Relaxed structures: Ba2CoReO6

In Ba2CoReO6, one Re atom in 4 was replaced by Nb, Tc or Ta. All runs used one cell of 40 atoms, in which the atoms and the lattice relaxed.

Ba2CoReO6 (Fm-3m), spin-polarized, not the ground state, relaxed in r2SCAN:
{"group": "Fm-3m", "cell": {"a": 8.072}, "sites": [["Ba", "8c", 0.25, 0.25, 0.25], ["Co", "4a", 0, 0, 0], ["O", "24e", 0, 0, 0.2633], ["Re", "4b", 0, 0, 0.5]]}

Ba2CoReO6 (Fm-3m), spin-polarized, not the ground state, relaxed in PBEsol:
{"group": "Fm-3m", "cell": {"a": 7.996}, "sites": [["Ba", "8c", 0.25, 0.25, 0.25], ["Co", "4a", 0, 0, 0], ["O", "24e", 0, 0, 0.261], ["Re", "4b", 0, 0, 0.5]]}

Ba2CoReO6 (Fm-3m), spin-polarized, not the ground state, relaxed in r2SCAN+rVV10:
{"group": "Fm-3m", "cell": {"a": 8.037}, "sites": [["Ba", "8c", 0.25, 0.25, 0.25], ["Co", "4a", 0, 0, 0], ["O", "24e", 0, 0, 0.2625], ["Re", "4b", 0, 0, 0.5]]}

Nb substituting for Re in Ba2CoReO6 (Fm-3m), 1 in 4, spin-polarized, not the ground state, relaxed in r2SCAN:
{"group": "Pm-3m", "cell": {"a": 8.083}, "sites": [["Ba", "8g", 0.2521, 0.2521, 0.2521], ["Co", "1a", 0, 0, 0], ["Co", "3c", 0, 0.5, 0.5], ["Nb", "1b", 0.5, 0.5, 0.5], ["O", "6e", 0, 0, 0.2648], ["O", "6f", 0.2525, 0.5, 0.5], ["O", "12h", 0, 0.2358, 0.5], ["Re", "3d", 0, 0, 0.5]]}

Nb substituting for Re in Ba2CoReO6 (Fm-3m), 1 in 4, spin-polarized, not the ground state, relaxed in PBEsol:
{"group": "Pm-3m", "cell": {"a": 8.011}, "sites": [["Ba", "8g", 0.252, 0.252, 0.252], ["Co", "1a", 0, 0, 0], ["Co", "3c", 0, 0.5, 0.5], ["Nb", "1b", 0.5, 0.5, 0.5], ["O", "6e", 0, 0, 0.2621], ["O", "6f", 0.2515, 0.5, 0.5], ["O", "12h", 0, 0.2379, 0.5], ["Re", "3d", 0, 0, 0.5]]}

Nb substituting for Re in Ba2CoReO6 (Fm-3m), 1 in 4, spin-polarized, not the ground state, relaxed in r2SCAN+rVV10:
{"group": "Pm-3m", "cell": {"a": 8.049}, "sites": [["Ba", "8g", 0.2519, 0.2519, 0.2519], ["Co", "1a", 0, 0, 0], ["Co", "3c", 0, 0.5, 0.5], ["Nb", "1b", 0.5, 0.5, 0.5], ["O", "6e", 0, 0, 0.264], ["O", "6f", 0.252, 0.5, 0.5], ["O", "12h", 0, 0.2366, 0.5], ["Re", "3d", 0, 0, 0.5]]}

Tc substituting for Re in Ba2CoReO6 (Fm-3m), 1 in 4, spin-polarized, not the ground state, relaxed in r2SCAN:
{"group": "Pm-3m", "cell": {"a": 8.066}, "sites": [["Ba", "8g", 0.2549, 0.2549, 0.2549], ["Co", "1a", 0, 0, 0], ["Co", "3c", 0, 0.5, 0.5], ["O", "6e", 0, 0, 0.2653], ["O", "6f", 0.2467, 0.5, 0.5], ["O", "12h", 0, 0.2357, 0.5], ["Re", "3d", 0, 0, 0.5], ["Tc", "1b", 0.5, 0.5, 0.5]]}

Tc substituting for Re in Ba2CoReO6 (Fm-3m), 1 in 4, spin-polarized, not the ground state, relaxed in PBEsol (doubtful):
{"group": "Pm-3m", "cell": {"a": 7.987}, "sites": [["Ba", "8g", 0.2529, 0.2529, 0.2529], ["Co", "1a", 0, 0, 0], ["Co", "3c", 0, 0.5, 0.5], ["O", "6e", 0, 0, 0.2616], ["O", "6f", 0.256, 0.5, 0.5], ["O", "12h", 0, 0.2385, 0.5], ["Re", "3d", 0, 0, 0.5], ["Tc", "1b", 0.5, 0.5, 0.5]]}

Tc substituting for Re in Ba2CoReO6 (Fm-3m), 1 in 4, spin-polarized, not the ground state, relaxed in r2SCAN+rVV10:
{"group": "Pm-3m", "cell": {"a": 8.031}, "sites": [["Ba", "8g", 0.2546, 0.2546, 0.2546], ["Co", "1a", 0, 0, 0], ["Co", "3c", 0, 0.5, 0.5], ["O", "6e", 0, 0, 0.2643], ["O", "6f", 0.2464, 0.5, 0.5], ["O", "12h", 0, 0.2366, 0.5], ["Re", "3d", 0, 0, 0.5], ["Tc", "1b", 0.5, 0.5, 0.5]]}

Ta substituting for Re in Ba2CoReO6 (Fm-3m), 1 in 4, spin-polarized, not the ground state, relaxed in r2SCAN:
{"group": "Pm-3m", "cell": {"a": 8.084}, "sites": [["Ba", "8g", 0.2518, 0.2518, 0.2518], ["Co", "1a", 0, 0, 0], ["Co", "3c", 0, 0.5, 0.5], ["O", "6e", 0, 0, 0.2648], ["O", "6f", 0.2531, 0.5, 0.5], ["O", "12h", 0, 0.2358, 0.5], ["Re", "3d", 0, 0, 0.5], ["Ta", "1b", 0.5, 0.5, 0.5]]}

Ta substituting for Re in Ba2CoReO6 (Fm-3m), 1 in 4, spin-polarized, not the ground state, relaxed in PBEsol:
{"group": "Pm-3m", "cell": {"a": 8.013}, "sites": [["Ba", "8g", 0.2517, 0.2517, 0.2517], ["Co", "1a", 0, 0, 0], ["Co", "3c", 0, 0.5, 0.5], ["O", "6e", 0, 0, 0.2621], ["O", "6f", 0.2519, 0.5, 0.5], ["O", "12h", 0, 0.2379, 0.5], ["Re", "3d", 0, 0, 0.5], ["Ta", "1b", 0.5, 0.5, 0.5]]}

Ta substituting for Re in Ba2CoReO6 (Fm-3m), 1 in 4, spin-polarized, not the ground state, relaxed in r2SCAN+rVV10:
{"group": "Pm-3m", "cell": {"a": 8.05}, "sites": [["Ba", "8g", 0.2517, 0.2517, 0.2517], ["Co", "1a", 0, 0, 0], ["Co", "3c", 0, 0.5, 0.5], ["O", "6e", 0, 0, 0.264], ["O", "6f", 0.2526, 0.5, 0.5], ["O", "12h", 0, 0.2367, 0.5], ["Re", "3d", 0, 0, 0.5], ["Ta", "1b", 0.5, 0.5, 0.5]]}
